Computed properties of Sn2N2BrI (Pmm2)

This crystal was derived from Hf2N2BrI (Pmm2) by replacing Hf by Sn.

Method
rev-vdW-DF2: plane-wave DFT (VASP), gave the structure
HSE06+D3(BJ): hybrid DFT (VASP), relaxed for itself
PET-OMAD-S+D3(BJ): machine-learned potential, relaxed for itself
r2SCAN+D3(BJ): meta-GGA DFT (VASP), relaxed for itself

Computing times, on virtual CPUs of a shared Intel Xeon server
Method | k-points | One run
rev-vdW-DF2 (VASP) | 7×6×3 | 99 s on 1 CPU
r2SCAN+D3(BJ) (VASP) | 7×6×3 | 2.4 min on 1 CPU
B1WC (VASP) | 4×4×2 | 2.5 min on 8 CPUs
HSE06+D3(BJ) (VASP) | 5×4×2 | 5.4 min on 16 CPUs
PET-OMAD-S+D3(BJ) | n/a | under 1 s on 1 CPU
One run is the wall time to compute the 6-atom cell from scratch, at fixed geometry with those k-points, plus any analysis of its bands, orbitals and charges, which differs between methods. Semilocal runs correct the energies, forces and stresses of HSE06+D3(BJ) (VASP) for a coarse k-mesh, and a single run's time leaves them out.

Spin-orbit coupling is left out of the properties listed below, though the crystal holds I. The formation energy's elemental references include the Br2 molecule and the I2 molecule. HSE06+D3(BJ) (VASP): In tests on layered crystals, this functional made a layer's own lattice about 1% too small, and put the layers about 3% too close. The HSE06+D3(BJ) k-mesh is coarse, which can put its gap about 0.1 eV off.

Structure
The crystal is orthorhombic (Pmm2). Its primitive cell in extended XYZ format, in Å:
6
Lattice="3.6778 0 0 0 4.1507 0 0 0 9.0633" pbc="T T T"
N 0 2.075 0.474
N 1.839 0 1.231
Br 1.839 0 6.939
I 0 2.075 4.06
Sn 0 0 9.017
Sn 1.839 2.075 1.774

Properties
Property | rev-vdW-DF2 | HSE06+D3(BJ) | PET-OMAD-S+D3(BJ) | r2SCAN+D3(BJ)
Band gap (eV) | 0.57 | 1.87 | n/a | 1.25
Formation energy (eV/atom) | −0.194 | −0.238 | −0.308 | −0.262
Volume per atom (Å³) | 23.06 | 21.67 | 21.40 | 22.64
Bulk modulus (GPa) | 37 | n/a | 48 | 41
Harmonic-mean electron mass (m_e) | 0.147 | n/a | n/a | 0.194
Harmonic-mean hole mass (m_e) | n/a | n/a | n/a | 0.48
Shear modulus (GPa) | 25 | n/a | 30 | 27
Highest TO phonon at Γ (cm⁻¹) | 713 | n/a | 754 | 761

In rev-vdW-DF2 the gap is indirect; the valence edge is mainly I p.

Stability
At 0 K, rev-vdW-DF2 finds no imaginary vibration at the zone centre.